Relaxed structures: TlBiS2

Biaxial strain was applied to TlBiS2 in the (0001) plane. Positive strain is tensile. The atoms and the rest of the lattice relaxed, so that the only stress is the imposed one.

TlBiS2 (R-3m), relaxed in PBE (VASP):
{"group": "R-3m", "cell": {"a": 4.156, "c": 22.33}, "sites": [["Bi", "3a", 0, 0, 0], ["S", "6c", 0, 0, 0.2631], ["Tl", "3b", 0, 0, 0.5]]}

TlBiS2 (R-3m), relaxed in WC (GPAW):
{"group": "R-3m", "cell": {"a": 4.086, "c": 21.626}, "sites": [["Bi", "3a", 0, 0, 0], ["S", "6c", 0, 0, 0.2608], ["Tl", "3b", 0, 0, 0.5]]}

TlBiS2 (R-3m), -0.75% biaxial strain in the (0001) plane, relaxed in PBE (VASP):
{"group": "R-3m", "cell": {"a": 4.125, "c": 22.491}, "sites": [["Bi", "3a", 0, 0, 0], ["S", "6c", 0, 0, 0.263], ["Tl", "3b", 0, 0, 0.5]]}

TlBiS2 (R-3m), -0.75% biaxial strain in the (0001) plane, relaxed in WC (GPAW):
{"group": "R-3m", "cell": {"a": 4.055, "c": 21.809}, "sites": [["Bi", "3a", 0, 0, 0], ["S", "6c", 0, 0, 0.2608], ["Tl", "3b", 0, 0, 0.5]]}

TlBiS2 (R-3m), +0.75% biaxial strain in the (0001) plane, relaxed in PBE (VASP):
{"group": "R-3m", "cell": {"a": 4.187, "c": 22.168}, "sites": [["Bi", "3a", 0, 0, 0], ["S", "6c", 0, 0, 0.2633], ["Tl", "3b", 0, 0, 0.5]]}

TlBiS2 (R-3m), +0.75% biaxial strain in the (0001) plane, relaxed in WC (GPAW):
{"group": "R-3m", "cell": {"a": 4.116, "c": 21.439}, "sites": [["Bi", "3a", 0, 0, 0], ["S", "6c", 0, 0, 0.2609], ["Tl", "3b", 0, 0, 0.5]]}

TlBiS2 (R-3m), +1.5% biaxial strain in the (0001) plane, relaxed in PBE (VASP):
{"group": "R-3m", "cell": {"a": 4.219, "c": 22.003}, "sites": [["Bi", "3a", 0, 0, 0], ["S", "6c", 0, 0, 0.2634], ["Tl", "3b", 0, 0, 0.5]]}

TlBiS2 (R-3m), +1.5% biaxial strain in the (0001) plane, relaxed in WC (GPAW):
{"group": "R-3m", "cell": {"a": 4.147, "c": 21.249}, "sites": [["Bi", "3a", 0, 0, 0], ["S", "6c", 0, 0, 0.2609], ["Tl", "3b", 0, 0, 0.5]]}

TlBiS2 (R-3m), +1.5% biaxial strain in the (0001) plane, relaxed in r2SCAN (GPAW):
{"group": "R-3m", "cell": {"a": 4.182, "c": 21.877}, "sites": [["Bi", "3a", 0, 0, 0], ["S", "6c", 0, 0, 0.263], ["Tl", "3b", 0, 0, 0.5]]}

TlBiS2 (R-3m), +1.5% biaxial strain in the (0001) plane, other dimensions held, relaxed in PBE (VASP):
{"group": "R-3m", "cell": {"a": 4.219, "c": 22.33}, "sites": [["Bi", "3a", 0, 0, 0], ["S", "6c", 0, 0, 0.264], ["Tl", "3b", 0, 0, 0.5]]}

TlBiS2 (R-3m), +1.5% biaxial strain in the (0001) plane, other dimensions held, relaxed in WC (GPAW):
{"group": "R-3m", "cell": {"a": 4.147, "c": 21.627}, "sites": [["Bi", "3a", 0, 0, 0], ["S", "6c", 0, 0, 0.2617], ["Tl", "3b", 0, 0, 0.5]]}
